Relaxed structures: Fe3Co2Ni5

The amount of Zn in Fe3Co2Ni5 was varied, by putting it in place of one Co atom (next to 6 Co and 6 Ni) in cells of 40 and 20 atoms. In each cell the atoms and the lattice relaxed.

Zn substituting for Co (next to 6 Co and 6 Ni) in Fe3Co2Ni5 (P3m1), 12.5% Zn, spin-polarized, relaxed in PBEsol:
{"group": "P3m1", "cell": {"a": 4.928, "c": 20.21}, "sites": [["Co", "1a", 0, 0, 0.5495], ["Co", "3d", 0, 0.5, 0.5495], ["Co", "3d", 0.5, 0, 0.15], ["Fe", "1b", "1/3", "2/3", 0.4484], ["Fe", "1b", "1/3", "2/3", 0.6499], ["Fe", "1b", "1/3", "2/3", 0.8516], ["Fe", "3d", 0.3332, 0.1666, 0.8513], ["Fe", "3d", 0.3333, 0.1667, 0.6499], ["Fe", "3d", 0.3335, 0.1667, 0.4488], ["Ni", "1a", 0, 0, 0.3491], ["Ni", "1a", 0, 0, 0.7507], ["Ni", "1a", 0, 0, 0.9507], ["Ni", "1b", "1/3", "2/3", 0.0519], ["Ni", "1b", "1/3", "2/3", 0.2481], ["Ni", "3d", 0, 0.5, 0.7507], ["Ni", "3d", 0.0004, 0.5002, 0.3495], ["Ni", "3d", 0.0004, 0.5002, 0.9503], ["Ni", "3d", 0.3366, 0.1683, 0.2496], ["Ni", "3d", 0.3366, 0.1683, 0.0504], ["Zn", "1a", 0, 0, 0.15]]}

Zn substituting for Co (next to 6 Co and 6 Ni) in Fe3Co2Ni5 (P3m1), 25% Zn, spin-polarized, relaxed in PBEsol:
20
Lattice="2.4704 0 0 -1.2352 2.1394 0 0 0 40.3873" pbc="T T T"
Ni 1.235 0.713 0.972
Zn 0 0 3.029
Ni 1.235 0.713 5.085
Ni 0 0 7.105
Fe 1.235 0.713 9.101
Co 0 0 11.136
Fe 1.235 0.713 13.157
Ni 0 0 15.191
Fe 1.235 0.713 17.223
Ni 0 0 19.223
Ni 1.235 0.713 21.251
Co 0 0 23.223
Ni 1.235 0.713 25.195
Ni 0 0 27.219
Fe 1.235 0.713 29.225
Co 0 0 31.256
Fe 1.235 0.713 33.281
Ni 0 0 35.314
Fe 1.235 0.713 37.349
Ni 0 0 39.338

Zn substituting for Co (next to 6 Co and 6 Ni) in Fe3Co2Ni5 (P3m1), 25% Zn, spin-polarized, relaxed in HSE06 (doubtful):
20
Lattice="2.5278 0 0 -1.2639 2.1892 0 0 0 42.1958" pbc="T T T"
Ni 1.264 0.73 1.056
Zn 0 0 3.239
Ni 1.264 0.73 5.398
Ni 0 0 7.408
Fe 1.264 0.73 9.503
Co 0 0 11.683
Fe 1.264 0.73 13.711
Ni 0 0 15.778
Fe 1.264 0.73 17.888
Ni 0 0 19.974
Ni 1.264 0.73 22.032
Co 0 0 24.16
Ni 1.264 0.73 26.278
Ni 0 0 28.31
Fe 1.264 0.73 30.497
Co 0 0 32.713
Fe 1.264 0.73 34.947
Ni 0 0 37.027
Fe 1.264 0.73 39.134
Ni 0 0 41.222
